Computed properties of Sn2SiGe3 (P3m1)

The starting structure is that of Ge (Fd-3m), with 1/6 of the Ge replaced by Si and 1/3 of the Ge replaced by Sn in one ordered arrangement.

Structure relaxed by PBE in the program GPAW. Relaxed separately: the machine-learned potential PET-OMAD-S.

Computing times, on virtual CPUs of a shared server
Method | k-points | One run
PBE (GPAW) | 10×10×4 | 2.6 min on 2 CPUs
PET-OMAD-S | n/a | under 1 s on 1 CPU
One run is the wall time to compute the 6-atom cell from scratch, at fixed geometry with those k-points, plus any analysis of its bands, orbitals and charges, which differs between methods.

The density of states is a broadened average over interpolated bands, and can be 20% or more from the value at the Fermi level itself.

The crystal is trigonal (P3m1). Its primitive cell in POSCAR format:
Sn2SiGe3
1.0
4.2482 0 0
-2.1241 3.6791 0
0 0 10.4446
Si Ge Sn
1 3 2
Direct
0.3333 0.6667 0.322
0 0 0.0134
0.6667 0.3333 0.6662
0 0 0.2528
0.6667 0.3333 0.9218
0.3333 0.6667 0.5738

At 0 K, PET-OMAD-S finds no imaginary vibration in a supercell of 24 atoms. In PBE it is unstable against its elements.

Property | Method and value
Formation energy (eV/atom) | PBE gives 0.086, PET-OMAD-S gives 0.080
Volume per atom (Å³) | PBE gives 27.21, PET-OMAD-S gives 26.00
Bulk modulus (GPa) | PBE gives 53, PET-OMAD-S gives 56
Density of states at E_F (states/eV per atom) | PBE gives 0.06
Shear modulus (GPa) | PBE gives 34, PET-OMAD-S gives 29

It has no band gap in PBE.